Crystal record: Pd4Ag5 (C2/m)

The starting structure is a calculated one from the Alexandria database (agm005536725).

The geometry is from r2SCAN (VASP, 450 eV cutoff) under symmetry constraints. Single-point runs followed with MS0 (VASP). Values from PBEsol (VASP) and the machine-learned potential PET-MAD-S 1.6 follow a separate relaxation.

Computing times, on virtual CPUs of a shared Intel Xeon server
Method | k-points | One run
r2SCAN (VASP) | 8×8×4 | not given
r2SCAN (GPAW) | 8×8×4 | 8.5 min on 8 CPUs
PBEsol (VASP) | 8×8×4 | not given
MS0 (VASP) | 8×8×4 | not given
PET-MAD-S 1.6 | n/a | under 1 s on 1 CPU
One run is the wall time to compute the 9-atom cell from scratch, at fixed geometry with those k-points, plus any analysis of its bands, orbitals and charges, which differs between methods.

MS0 is the first meta-GGA “made simple”. The density of states is a broadened average over interpolated bands, and can be 20% or more from the value at the Fermi level itself.

The crystal is monoclinic (C2/m). Its primitive cell in POSCAR format:
Pd4Ag5
1.0
4.8952 -0.0055 0.0081
3.2335 3.6752 0.0081
-2.3614 -1.066 8.0828
Pd Ag
4 5
Direct
0.3328 0.3328 0.1114
0.6672 0.6672 0.8886
0.3328 0.3328 0.4439
0.6672 0.6672 0.5561
0 0 0
0.0013 0.0013 0.3354
0.9987 0.9987 0.6646
0.3311 0.3311 0.7772
0.6689 0.6689 0.2228

Method | Formation energy (eV/atom) | Volume per atom (Å³) | Bulk modulus (GPa) | Density of states at E_F (states/eV per atom)
r2SCAN | −0.073 | 16.18 | n/a | 0.30
PBEsol | −0.045 | 15.62 | n/a | 0.36
PET-MAD-S 1.6 | −0.035 | 16.21 | 117 | n/a
MS0 | n/a | n/a | n/a | 0.38

It has no band gap in r2SCAN, and the states at the Fermi level are mainly Pd d.

At 0 K, PET-MAD-S 1.6 finds no imaginary vibration in a supercell of 72 atoms.